Relaxed structures from a DFT study of interstitial P in GeSi (F-43m)

They can include metastable forms and reference structures, such as a clean host or a free molecule. Learned potentials proposed many of the starting structures, and made any amorphous part.

A periodic cell (Ge27PSi27, charge -3), relaxed in r2SCAN:
55
Lattice="-8.3202 0 8.3202 0 8.3202 8.3202 -8.3202 8.3202 0" pbc="T T T"
Si -4.176 4.176 4.146
Si -6.962 6.974 4.15
Si -9.708 9.722 4.154
Ge -5.564 0.03 5.535
Ge -2.781 2.783 5.531
Ge -5.577 5.556 5.524
Ge -8.339 8.302 5.545
Ge -2.805 8.318 5.527
Ge -10.987 5.798 5.594
Ge -5.835 10.995 5.687
Si -6.97 4.176 6.904
Si -4.182 6.941 6.912
Si -12.481 9.725 6.933
Si -9.717 12.487 6.913
Si -9.651 7.017 6.997
Si -7.069 9.635 7.022
Ge -5.576 2.787 8.3
Ge -13.835 5.561 8.304
Ge -2.788 5.562 8.292
Ge -11.085 8.336 8.325
Ge -5.568 8.282 8.342
Ge -8.306 11.131 8.312
Ge -8.301 5.57 8.352
Si -9.603 9.678 9.589
Si -9.739 4.187 9.683
Si -12.491 7.022 9.703
Si -15.271 9.717 9.697
Si -4.177 9.74 9.679
Si -12.45 12.463 9.66
Si -6.915 12.493 9.664
Si -9.709 15.262 9.7
Si -6.859 6.867 9.783
Ge -11.041 10.938 10.822
Ge -8.34 2.797 11.072
Ge -11.118 5.577 11.069
Ge -8.293 8.296 11.075
Ge -2.788 8.348 11.066
Ge -13.864 8.384 11.135
Ge -5.559 11.11 11.075
Ge -8.321 13.837 11.088
Ge -13.789 13.782 11.18
Si -9.729 6.963 12.469
Si -6.949 9.743 12.465
Si -12.471 9.761 12.508
Si -15.299 12.46 12.524
Si -9.831 12.469 12.475
Si -12.461 15.307 12.497
P -11.859 11.749 13.128
Ge -8.362 11.119 13.815
Ge -8.345 5.578 13.85
Si -9.746 9.733 15.225
Si -12.483 12.475 15.151
Si -15.258 15.282 15.252
Ge -8.361 8.346 16.611
Ge -11.141 11.13 16.612

A periodic cell (Ge27PSi27, charge -1), relaxed in r2SCAN:
55
Lattice="-8.3202 0 8.3202 0 8.3202 8.3202 -8.3202 8.3202 0" pbc="T T T"
Ge -0.022 0.007 0.018
Ge -2.797 0.031 2.789
Ge -0.014 2.786 2.792
Ge -2.794 5.536 2.785
Ge -8.306 5.627 2.854
Si -4.189 4.172 4.186
Si -6.916 7.011 4.173
Si -9.728 9.731 4.182
Ge -5.573 0.004 5.572
Ge -2.796 2.785 5.58
Ge -11.105 5.58 5.568
Ge -5.565 5.584 5.559
Ge -8.331 8.348 5.568
Ge -5.653 11.056 5.643
Ge -8.344 13.834 5.589
Si -6.949 4.188 6.946
Si -9.718 6.954 6.931
Si -4.18 7.001 6.919
Si -12.502 9.715 6.963
Si -7.012 9.73 7.008
Si -9.754 12.5 6.992
Ge -8.336 5.57 8.334
Ge -2.846 5.634 8.302
Ge -11.14 8.264 8.308
Ge -5.577 8.338 8.333
Ge -2.804 11.103 8.312
Ge -5.589 13.829 8.343
Ge -13.862 11.111 8.361
Ge -8.378 11.079 8.379
Si -9.724 4.165 9.706
Si -12.515 6.903 9.709
Si -6.916 6.926 9.731
Si -9.679 9.512 9.691
Si -15.269 9.727 9.718
Si -4.188 9.732 9.717
Si -12.456 12.515 9.731
Si -9.728 15.279 9.73
Si -6.998 12.502 9.753
Ge -10.339 11.592 10.346
Ge -13.869 8.327 11.075
Ge -8.292 8.255 11.141
Ge -5.58 11.108 11.109
Ge -13.869 13.865 11.116
P -12.003 11.597 12.182
Si -9.71 6.897 12.506
Si -6.956 9.717 12.501
Si -15.262 12.475 12.517
Si -9.735 12.516 12.494
Si -12.499 15.287 12.5
Si -12.607 9.611 12.616
Ge -11.078 8.308 13.864
Ge -8.355 11.101 13.864
Si -12.519 12.479 15.237
Si -9.724 9.715 15.259
Si -15.278 15.251 15.28

A periodic cell (Ge27PSi27, charge +1), relaxed in r2SCAN:
55
Lattice="-8.3202 0 8.3202 0 8.3202 8.3202 -8.3202 8.3202 0" pbc="T T T"
Ge -0.035 0.016 0.018
Ge -5.522 5.516 0.04
Ge -5.536 2.779 2.771
Ge -8.31 5.544 2.787
Ge -2.771 5.519 2.779
Ge -5.538 8.301 2.785
Ge -8.328 11.072 2.771
Si -4.158 4.155 4.173
Si -6.927 6.931 4.173
Si -9.698 9.687 4.175
Ge -11.085 11.084 5.543
Ge -5.503 0.193 5.605
Ge -8.323 2.776 5.566
Ge -11.049 5.505 5.582
Ge -5.545 5.532 5.552
Ge -0.17 5.489 5.596
Ge -8.314 8.303 5.56
Ge -2.785 8.308 5.559
Ge -5.525 11.051 5.57
Si -6.921 4.154 6.942
Si -4.162 6.921 6.935
Si -6.931 9.695 6.939
Si -9.687 6.923 6.95
Si -12.37 9.746 7.044
Si -9.754 12.39 7.046
Ge -8.317 5.517 8.327
Ge -5.539 8.31 8.308
Ge -13.872 11.082 8.335
Ge -2.782 11.086 8.316
Ge -11.092 13.869 8.329
Ge -11.032 8.282 8.386
Ge -8.285 11.046 8.376
Si -9.709 4.147 9.709
Si -12.469 6.924 9.728
Si -6.925 6.929 9.669
Si -15.242 9.687 9.723
Si -4.174 9.71 9.696
Si -12.368 12.386 9.67
Si -6.929 12.487 9.728
Si -9.7 15.247 9.726
Si -9.632 9.656 9.787
Ge -5.501 5.487 10.923
Ge -2.769 8.337 11.068
Ge -11.04 11.041 11.139
Ge -8.25 8.251 11.164
Si -9.743 6.93 12.49
Si -12.479 9.69 12.489
Si -6.937 9.763 12.481
Si -15.221 12.444 12.523
Si -9.683 12.481 12.491
Si -12.418 15.197 12.519
P -14.578 14.633 13.145
Si -9.721 9.709 15.248
Si -12.485 12.475 15.256
Si -15.235 15.203 15.312

A periodic cell (Ge27PSi27, charge -2, atomic moments summing to 0.4 μB), relaxed in r2SCAN:
55
Lattice="-8.3202 0 8.3202 0 8.3202 8.3202 -8.3202 8.3202 0" pbc="T T T"
Ge -5.545 2.805 2.757
Ge -5.597 8.361 2.811
Si -4.168 4.198 4.15
Si -7.011 6.938 4.145
Si -9.719 9.733 4.151
Ge -5.536 0.027 5.545
Ge -2.78 2.8 5.54
Ge -5.596 5.559 5.522
Ge -8.339 8.332 5.545
Ge -2.807 8.312 5.538
Ge -10.968 5.744 5.62
Ge -5.824 11.041 5.706
Si -6.986 4.172 6.899
Si -4.186 6.928 6.913
Si -12.478 9.741 6.943
Si -9.7 12.507 6.914
Si -9.664 7.05 7.008
Si -7.022 9.639 7.029
Ge -5.594 2.797 8.289
Ge -13.803 5.585 8.314
Ge -8.306 5.577 8.338
Ge -2.791 5.55 8.292
Ge -8.265 11.153 8.298
Ge -5.553 8.276 8.357
Ge -11.065 8.393 8.36
Si -9.527 9.714 9.619
Si -9.74 4.198 9.681
Si -12.479 7.048 9.72
Si -15.284 9.727 9.695
Si -4.17 9.742 9.682
Si -12.463 12.451 9.65
Si -6.899 12.532 9.677
Si -9.725 15.261 9.69
Si -6.86 6.861 9.784
Ge -11.181 10.782 10.753
Ge -8.348 2.804 11.072
Ge -11.115 5.593 11.07
Ge -8.264 8.297 11.092
Ge -2.789 8.343 11.072
Ge -8.371 13.818 11.068
Ge -13.779 13.778 11.178
Si -9.726 6.973 12.464
Si -12.537 9.716 12.549
Si -6.918 9.738 12.474
Si -9.826 12.414 12.48
Si -15.304 12.476 12.52
Si -12.442 15.289 12.51
P -11.911 11.738 12.979
Ge -8.355 11.093 13.824
Ge -8.336 5.602 13.85
Si -12.459 12.481 15.138
Si -9.739 9.72 15.23
Si -15.239 15.28 15.259
Ge -8.35 8.334 16.615
Ge -11.127 11.128 16.604

A periodic cell (Ge27PSi27, atomic moments summing to 0.5 μB), relaxed in r2SCAN:
55
Lattice="-8.3202 0 8.3202 0 8.3202 8.3202 -8.3202 8.3202 0" pbc="T T T"
Ge -2.803 2.784 0.024
Ge -2.793 0.026 2.804
Ge -5.574 2.785 2.799
Ge -0.02 2.787 2.803
Ge -2.799 5.541 2.798
Ge -8.289 5.624 2.835
Si -4.189 4.173 4.193
Si -6.918 7 4.191
Si -9.726 9.73 4.191
Ge -5.582 0.005 5.579
Ge -2.797 2.784 5.578
Ge -11.121 5.575 5.583
Ge -5.561 5.577 5.574
Ge -8.337 8.341 5.57
Ge -2.758 8.318 5.57
Ge -5.625 11.073 5.621
Ge -8.354 13.847 5.591
Si -9.722 6.945 6.934
Si -6.955 4.195 6.957
Si -4.178 6.976 6.952
Si -12.506 9.717 6.955
Si -6.968 9.71 6.973
Si -9.738 12.479 6.987
Ge -8.346 5.568 8.344
Ge -2.807 5.595 8.337
Ge -11.155 8.263 8.296
Ge -5.566 8.336 8.345
Ge -0.028 8.321 8.342
Ge -8.325 11.056 8.331
Ge -5.59 13.836 8.344
Ge -13.884 11.085 8.356
Si -9.657 9.509 9.639
Si -9.726 4.173 9.726
Si -12.511 6.903 9.713
Si -6.945 6.951 9.723
Si -15.289 9.72 9.726
Si -4.185 9.725 9.735
Si -6.985 12.482 9.745
Si -9.724 15.282 9.748
Si -12.526 12.502 9.76
Ge -10.254 11.634 10.283
Ge -5.597 5.592 11.127
Ge -13.887 8.314 11.066
Ge -8.309 8.278 11.15
P -12.007 11.603 11.984
Si -9.723 6.914 12.509
Si -6.957 9.72 12.505
Si -15.276 12.489 12.519
Si -9.712 12.546 12.508
Si -12.504 15.289 12.508
Si -12.617 9.603 12.596
Ge -8.355 11.095 13.88
Si -9.729 9.725 15.283
Si -12.514 12.48 15.268
Si -15.283 15.251 15.283

A periodic cell (Ge27PSi27, atomic moments summing to 0.5 μB), relaxed in r2SCAN:
55
Lattice="-8.3202 0 8.3202 0 8.3202 8.3202 -8.3202 8.3202 0" pbc="T T T"
Ge -0.13 0.029 0.151
Ge -2.759 0.178 2.777
Ge -5.547 2.816 2.785
Ge -8.318 5.566 2.799
Si -4.154 4.199 4.172
Si -6.921 6.96 4.172
Si -9.664 9.792 4.197
Ge -10.896 5.444 5.53
Ge -8.295 2.73 5.564
Ge -2.775 2.808 5.565
Ge -5.546 5.565 5.564
Ge -8.289 8.364 5.551
Ge -5.821 0.251 5.835
Si -6.919 4.151 6.934
Si -9.662 6.957 6.915
Si -4.154 6.962 6.94
Si -6.911 9.774 6.925
Si -9.712 12.521 6.948
Si -12.441 9.727 6.967
Ge -11.119 2.849 8.293
Ge -8.303 5.541 8.323
Ge -13.891 5.606 8.346
Ge -2.781 5.564 8.332
Ge -11.077 8.295 8.319
Ge -5.539 8.364 8.306
Ge -13.875 11.046 8.309
Ge -8.312 11.128 8.323
Si -12.446 12.382 9.608
Si -9.698 4.177 9.721
Si -12.484 6.961 9.732
Si -6.898 6.956 9.683
Si -15.276 9.733 9.746
Si -9.674 9.696 9.69
Si -4.181 9.788 9.681
Si -6.939 12.525 9.723
Si -9.796 15.269 9.81
Ge -5.495 5.445 10.903
Ge -11.081 5.57 11.1
Ge -8.299 8.3 11.095
Ge -13.865 8.353 11.112
Ge -11.063 11.065 11.081
Ge -16.591 11.172 11.144
Si -12.002 14.91 12.019
Si -9.71 6.96 12.498
Si -12.47 9.735 12.491
Si -6.949 9.737 12.453
Si -9.6 12.389 12.468
Si -15.194 12.602 12.506
P -13.553 14.84 13.551
Ge -8.326 5.601 13.907
Ge -11.089 8.35 13.882
Ge -13.844 11.149 13.857
Si -12.491 12.589 15.222
Si -9.725 9.734 15.292
Si -15.416 15.34 15.432

A periodic cell (Ge27PSi27, atomic moments summing to 0.5 μB), relaxed in r2SCAN:
55
Lattice="-8.3202 0 8.3202 0 8.3202 8.3202 -8.3202 8.3202 0" pbc="T T T"
Ge -2.8 5.549 2.765
Ge -5.588 8.324 2.778
Si -9.428 9.383 3.764
Si -4.182 4.14 4.111
Si -6.873 6.829 4.105
Ge -5.571 0.034 5.54
Ge -5.545 5.483 5.534
Ge -11.102 5.59 5.529
Ge -8.155 8.217 5.517
Ge -2.809 8.323 5.533
P -10.566 9.299 5.628
Ge -3.028 3.079 5.871
Si -6.979 4.162 6.933
Si -4.188 6.921 6.906
Si -9.749 7.033 6.898
Si -6.927 9.728 6.902
Si -12.626 9.732 7.044
Si -9.679 12.57 7.002
Ge -2.821 5.536 8.317
Ge -8.377 5.583 8.269
Ge -5.579 8.302 8.294
Ge -0.038 8.327 8.307
Ge -8.35 11.064 8.296
Ge -5.578 13.884 8.315
Ge -5.687 2.775 8.411
Ge -11.157 8.327 8.365
Si -9.726 15.191 9.614
Si -9.747 4.199 9.673
Si -12.534 6.945 9.738
Si -6.968 6.929 9.69
Si -9.749 9.72 9.707
Si -4.179 9.71 9.655
Si -12.532 12.486 9.713
Si -6.95 12.459 9.676
Si -15.357 9.71 9.767
Ge -2.791 8.224 10.911
Ge -8.345 13.839 11.049
Ge -8.336 2.879 11.092
Ge -5.551 5.586 11.111
Ge -8.352 8.319 11.073
Ge -11.128 11.108 11.09
Ge -5.567 11.057 11.069
Si -9.739 6.945 12.469
Si -12.513 9.722 12.473
Si -6.973 9.712 12.466
Si -15.258 12.532 12.502
Si -9.737 12.501 12.467
Si -12.468 15.321 12.468
Ge -8.355 11.102 13.848
Ge -8.338 5.587 13.87
Ge -13.868 11.129 13.864
Si -9.738 9.717 15.234
Si -12.487 12.534 15.241
Si -15.269 15.293 15.246
Ge -11.118 11.112 16.613

A periodic cell (Ge27PSi27, charge -1), relaxed in r2SCAN:
55
Lattice="-8.3202 0 8.3202 0 8.3202 8.3202 -8.3202 8.3202 0" pbc="T T T"
Ge -8.241 5.59 2.766
Si -4.17 4.169 4.144
Si -6.942 6.994 4.171
Si -9.707 9.709 4.157
Ge -5.558 5.566 5.525
Ge -11.086 11.089 5.547
Ge -8.34 8.321 5.559
Ge -8.301 13.806 5.597
Si -6.769 9.584 6.818
Si -6.927 4.152 6.904
Si -9.709 6.889 6.899
Si -4.194 6.977 6.911
Si -12.473 9.691 6.916
Si -9.783 12.521 6.974
P -7.143 11.568 7.455
Ge -5.537 2.764 8.299
Ge -8.32 5.517 8.305
Ge -13.814 5.577 8.325
Ge -2.847 5.627 8.275
Ge -11.112 8.249 8.274
Ge -5.545 8.277 8.347
Ge -2.788 11.079 8.295
Ge -9.025 11.56 9.012
Si -9.718 4.144 9.696
Si -12.471 6.949 9.714
Si -6.917 6.874 9.71
Si -9.726 9.506 9.719
Si -15.243 9.708 9.695
Si -4.157 9.691 9.699
Si -12.456 12.476 9.677
Si -6.887 12.488 9.669
Si -9.698 15.252 9.692
Ge -11.031 11.06 11.021
Ge -11.081 5.548 11.093
Ge -8.288 8.234 11.122
Ge -13.851 8.332 11.094
Ge -16.633 11.085 11.088
Ge -5.556 11.071 11.072
Ge -13.849 13.812 11.092
Ge -11.083 16.622 11.084
Si -12.39 9.708 12.397
Si -9.66 12.477 12.404
Si -9.674 6.887 12.522
Si -6.925 9.688 12.464
Si -15.229 12.44 12.495
Si -12.464 15.226 12.467
Ge -11.082 8.307 13.845
Ge -13.755 11.028 13.756
Ge -8.318 11.081 13.835
Ge -11.064 13.806 13.823
Ge -13.859 16.614 13.848
Si -9.704 9.705 15.235
Si -12.495 12.459 15.217
Si -15.236 15.256 15.258
Ge -8.315 8.323 16.628

A periodic cell (Ge27PSi27, charge -1), relaxed in r2SCAN:
55
Lattice="-8.3202 0 8.3202 0 8.3202 8.3202 -8.3202 8.3202 0" pbc="T T T"
P -8.047 9.071 2.505
Ge -8.289 5.646 2.732
Ge -2.812 0.046 2.813
Ge -5.543 2.811 2.758
Ge -2.691 5.434 2.773
Ge -0.243 2.852 3.044
Si -7.003 7.259 3.977
Si -4.194 4.206 4.186
Si -9.921 9.767 4.372
Ge -5.635 5.712 5.416
Ge -8.304 2.834 5.501
Ge -11.086 5.569 5.533
Ge -8.315 13.757 5.475
Ge -8.368 8.369 5.596
Ge -2.953 2.812 5.718
Si -6.928 4.266 6.861
Si -4.149 6.924 6.906
Si -6.928 9.726 6.946
Si -9.713 6.95 6.956
Si -9.737 12.516 6.961
Si -12.615 9.7 7.063
Ge -5.581 2.95 8.346
Ge -8.323 5.543 8.322
Ge -11.074 8.33 8.322
Ge -5.528 8.317 8.302
Ge -8.303 11.135 8.317
Ge -10.997 14.006 8.384
Si -14.795 9.318 9.256
Si -9.665 4.093 9.683
Si -12.288 6.785 9.654
Si -6.922 6.94 9.693
Si -9.684 9.738 9.697
Si -4.171 9.726 9.701
Si -6.922 12.534 9.697
Si -12.42 12.575 9.701
Si -9.569 15.527 9.742
Ge -13.555 8.207 10.994
Ge -5.549 5.548 11.093
Ge -8.305 8.328 11.076
Ge -11.046 11.155 11.075
Si -9.666 6.901 12.446
Si -12.391 9.718 12.43
Si -9.663 12.573 12.435
Si -6.926 9.737 12.459
Si -15.211 12.426 12.457
Si -12.505 15.272 12.478
Ge -11.054 8.289 13.836
Ge -5.556 8.325 13.848
Ge -13.832 11.034 13.833
Si -15.203 15.11 15.081
Si -9.652 9.718 15.177
Si -12.435 12.434 15.215
Ge -8.224 8.207 16.352
Ge -11.052 11.039 16.615
Ge -13.813 13.832 16.593

A periodic cell (Ge27PSi27, charge -1), relaxed in r2SCAN:
55
Lattice="-8.3202 0 8.3202 0 8.3202 8.3202 -8.3202 8.3202 0" pbc="T T T"
Ge -5.601 5.606 0.073
Ge -0.187 0.05 0.193
Ge -2.813 0.181 2.819
Ge -5.554 2.784 2.803
Ge -8.309 5.566 2.799
Si -4.155 4.182 4.173
Si -6.918 6.973 4.174
Si -9.657 9.811 4.179
Ge -10.794 5.45 5.467
Ge -8.247 2.677 5.57
Ge -2.784 2.787 5.572
Ge -5.541 5.565 5.558
Ge -0.042 5.603 5.61
Ge -8.279 8.392 5.552
Ge -5.804 0.105 5.851
Si -6.901 4.139 6.927
Si -9.624 6.955 6.907
Si -4.158 6.972 6.936
Si -12.442 9.665 6.938
Si -6.898 9.81 6.914
Si -9.738 12.509 6.956
Ge -8.289 5.529 8.317
Ge -2.79 5.56 8.327
Ge -11.064 8.271 8.312
Ge -5.535 8.392 8.298
Ge -13.869 10.995 8.275
Ge -8.319 11.127 8.332
Si -12.437 12.347 9.56
Si -9.704 4.162 9.705
Si -12.483 6.965 9.745
Si -6.883 6.955 9.655
Si -9.665 9.669 9.694
Si -4.162 9.824 9.661
Si -15.29 9.752 9.759
Si -6.945 12.507 9.755
Si -9.844 15.258 9.856
Ge -5.454 5.446 10.834
Ge -11.08 5.558 11.102
Ge -8.282 8.273 11.096
Ge -13.857 8.372 11.116
Ge -11.044 11.07 11.069
Ge -16.553 11.239 11.181
Si -12.048 14.89 12.071
Si -9.724 6.964 12.503
Si -6.901 9.656 12.482
Si -12.475 9.773 12.493
Si -9.526 12.347 12.453
Si -15.126 12.758 12.536
P -13.617 14.643 13.625
Ge -11.098 8.371 13.877
Ge -13.843 11.203 13.85
Si -12.557 12.815 15.095
Si -9.748 9.766 15.302
Si -15.474 15.326 15.49
Ge -11.19 11.269 16.534

A periodic cell (Ge64PSi64, charge -1), relaxed in r2SCAN:
129
Lattice="-11.0936 0 11.0936 0 11.0936 11.0936 -11.0936 11.0936 0" pbc="T T T"
Ge -2.758 0.019 2.767
Ge -11.095 8.321 2.78
Ge -8.318 11.088 2.771
Si -4.159 4.159 4.155
Si -6.936 6.928 4.152
Si -9.709 9.713 4.162
Si -12.46 12.498 4.152
Ge -2.769 2.774 5.544
Ge -5.548 5.545 5.544
Ge -0.002 5.542 5.546
Ge -8.321 8.318 5.542
Ge -2.767 8.313 5.544
Ge -11.064 11.133 5.549
Ge -5.545 11.076 5.54
Ge -8.333 13.85 5.53
Ge -13.8 8.4 5.575
Si -6.936 4.156 6.929
Si -9.713 6.934 6.928
Si -4.157 6.928 6.932
Si -6.936 9.701 6.934
Si -12.426 9.772 6.931
Si -15.249 12.477 6.928
Si -9.699 12.491 6.937
Si -12.476 15.247 6.937
Ge -5.545 2.77 8.315
Ge -8.322 5.548 8.315
Ge -16.612 8.342 8.331
Ge -11.098 8.329 8.311
Ge -5.545 8.318 8.32
Ge -13.862 11.098 8.32
Ge -8.325 11.086 8.323
Ge -2.76 11.074 8.315
Ge -11.11 13.851 8.338
Ge -13.862 16.637 8.322
Ge -5.546 13.758 8.375
Ge -8.514 16.548 8.502
Si -9.707 4.155 9.698
Si -12.499 6.927 9.673
Si -6.933 6.931 9.705
Si -15.248 9.733 9.714
Si -9.714 9.699 9.705
Si -4.158 9.705 9.71
Si -6.948 12.44 9.745
Si -18.025 12.467 9.695
Si -12.493 12.47 9.712
Si -15.251 15.247 9.704
Si -12.473 18.025 9.706
Si -9.846 15.198 9.86
Ge -8.314 2.766 11.081
Ge -5.538 5.548 11.089
Ge -11.102 5.556 11.067
Ge -13.869 8.318 11.081
Ge -8.317 8.327 11.088
Ge -16.642 11.092 11.097
Ge -11.099 11.086 11.098
Ge -5.54 11.103 11.091
Ge -8.338 13.836 11.131
Ge -13.869 13.863 11.1
Ge -13.86 19.409 11.089
Ge -11.155 16.653 11.166
Si -6.94 9.759 12.437
Si -12.475 4.164 12.463
Si -15.259 6.922 12.459
Si -9.712 6.93 12.462
Si -18.031 9.701 12.475
Si -12.476 9.686 12.48
Si -20.794 12.478 12.474
Si -15.255 12.463 12.473
Si -9.716 12.45 12.512
Si -4.149 12.492 12.468
Si -18.02 15.245 12.465
Si -12.496 15.247 12.5
Si -6.934 15.249 12.473
Si -15.248 18.03 12.478
Si -9.707 18.037 12.485
Si -12.475 20.802 12.478
Ge -8.313 5.547 13.835
Ge -5.531 8.426 13.768
Ge -16.651 13.834 13.846
Ge -11.076 2.791 13.856
Ge -13.868 5.544 13.854
Ge -16.64 8.311 13.854
Ge -11.08 8.314 13.871
Ge -13.864 11.08 13.861
Ge -8.326 11.072 13.89
Ge -11.101 13.858 13.877
Ge -5.547 13.866 13.861
Ge -13.85 16.63 13.857
Ge -8.326 16.633 13.861
Si -17.99 18.118 15.079
Si -12.477 6.925 15.244
Si -15.251 9.691 15.244
Si -15.183 15.158 15.174
Si -20.785 15.271 15.25
Si -15.229 20.816 15.244
Si -9.669 9.65 15.286
Si -18.026 12.468 15.256
Si -12.471 12.451 15.26
Si -6.927 12.474 15.251
Si -9.71 15.249 15.255
Si -12.491 18.041 15.262
Ge -16.203 17.012 16.102
Ge -11.072 11.063 16.632
Ge -8.322 13.858 16.637
Ge -11.1 16.642 16.633
Ge -16.634 22.183 16.635
Ge -13.853 13.834 16.655
Ge -19.347 19.329 16.665
Si -12.464 9.691 18.026
Si -15.252 12.447 18.027
Si -9.706 12.466 18.025
Si -12.476 15.247 18.023
P -17.429 16.95 18.014
Si -15.2 18.085 17.992
Si -18.004 20.789 18.029
Si -20.782 17.965 18.051
Si -18.264 15.014 18.325
Ge -11.093 13.857 19.406
Ge -13.886 16.633 19.371
Ge -22.169 19.393 19.4
Ge -19.409 22.169 19.401
Si -18.037 17.988 20.748
Si -12.481 12.475 20.797
Si -15.277 15.251 20.764
Si -20.792 20.784 20.8
Ge -13.871 13.884 22.162
Ge -16.654 16.635 22.163
Ge -19.392 19.391 22.175
Ge -22.18 22.182 22.179

A periodic cell (Ge64PSi64, charge +1), relaxed in r2SCAN:
129
Lattice="-11.0936 0 11.0936 0 11.0936 11.0936 -11.0936 11.0936 0" pbc="T T T"
Ge -2.772 2.774 0.005
Ge -8.293 8.298 0.046
Ge -5.54 2.772 2.775
Ge -8.309 5.543 2.775
Ge -2.771 5.542 2.777
Ge -11.09 8.323 2.782
Ge -5.539 8.308 2.782
Ge -13.863 11.095 2.775
Ge -8.317 11.09 2.783
Si -4.159 4.16 4.165
Si -6.931 6.929 4.167
Si -9.703 9.705 4.169
Si -12.475 12.481 4.162
Ge -5.541 0.024 5.527
Ge -8.315 2.802 5.53
Ge -2.77 2.775 5.546
Ge -0.016 5.545 5.527
Ge -11.091 5.551 5.549
Ge -2.791 8.318 5.539
Ge -11.092 11.095 5.548
Ge -5.545 11.091 5.549
Ge -8.316 13.859 5.548
Ge -5.544 5.545 5.553
Ge -13.857 8.322 5.552
Ge -8.315 8.319 5.551
Si -6.933 4.166 6.938
Si -9.704 6.935 6.934
Si -4.162 6.934 6.937
Si -12.469 9.705 6.936
Si -6.933 9.709 6.935
Si -15.245 12.48 6.941
Si -9.704 12.476 6.936
Si -12.474 15.25 6.941
Ge -11.108 2.801 8.326
Ge -5.527 2.791 8.314
Ge -13.861 5.543 8.333
Ge -2.792 5.525 8.315
Ge -8.317 5.554 8.322
Ge -16.589 8.296 8.346
Ge -11.087 8.318 8.325
Ge -5.548 8.322 8.32
Ge -13.858 11.09 8.319
Ge -8.317 11.092 8.324
Ge -2.794 11.106 8.322
Ge -11.092 13.859 8.322
Ge -5.543 13.866 8.331
Ge -8.297 16.606 8.34
Ge -8.283 0.214 8.364
Ge -0.189 8.265 8.37
Si -9.701 4.167 9.705
Si -12.47 6.93 9.71
Si -6.928 6.934 9.708
Si -15.225 9.703 9.719
Si -9.706 9.709 9.708
Si -4.165 9.707 9.707
Si -12.479 12.477 9.708
Si -6.932 12.477 9.71
Si -15.246 15.245 9.721
Si -9.705 15.237 9.711
Si -17.937 12.545 9.798
Si -12.551 17.939 9.796
Ge -11.11 0.025 11.097
Ge -8.327 2.793 11.114
Ge -11.087 5.545 11.097
Ge -16.639 5.551 11.094
Ge -13.858 8.308 11.101
Ge -8.319 8.32 11.088
Ge -2.793 8.329 11.114
Ge -16.603 11.071 11.129
Ge -11.093 11.092 11.093
Ge -5.547 11.092 11.096
Ge -13.858 13.86 11.104
Ge -8.311 13.868 11.097
Ge -16.638 16.639 11.094
Ge -11.075 16.607 11.128
Si -12.476 4.16 12.481
Si -15.249 6.927 12.485
Si -9.701 6.935 12.476
Si -18.013 9.704 12.506
Si -12.484 9.707 12.474
Si -6.934 9.703 12.475
Si -20.79 12.479 12.49
Si -15.227 12.473 12.504
Si -9.706 12.486 12.469
Si -4.158 12.475 12.48
Si -18.009 15.244 12.487
Si -12.473 15.231 12.504
Si -6.922 15.253 12.481
Si -15.246 18.013 12.486
Si -9.705 18.02 12.502
Si -12.475 20.794 12.484
Ge -8.326 5.524 13.846
Ge -11.103 8.316 13.847
Ge -5.525 8.328 13.848
Ge -8.316 11.108 13.844
Ge -11.092 2.776 13.868
Ge -13.844 11.088 13.888
Ge -11.084 13.848 13.885
Ge -16.628 13.858 13.876
Ge -13.858 16.633 13.876
Si -12.487 6.944 15.247
Si -15.257 9.707 15.249
Si -9.71 9.714 15.199
Si -6.943 12.489 15.245
Si -9.708 15.267 15.245
Si -17.936 17.937 15.182
Si -18.022 12.477 15.256
Si -12.446 12.451 15.283
Si -20.79 15.248 15.258
Si -15.227 15.229 15.26
Si -12.477 18.029 15.256
Si -15.246 20.793 15.257
Ge -8.276 8.265 16.443
Ge -13.845 13.846 16.648
Ge -11.054 11.058 16.678
Ge -16.603 16.607 16.657
Si -12.527 9.712 18.025
Si -15.262 12.488 18.027
Si -9.719 12.548 18.013
Si -18.019 15.236 18.027
Si -12.486 15.265 18.026
Si -15.228 18.017 18.029
Si -20.774 17.983 18.055
Si -17.963 20.761 18.054
P -20.126 20.181 18.684
Si -12.489 12.488 20.789
Si -15.252 15.254 20.809
Si -18.024 18.029 20.801
Si -20.776 20.76 20.858
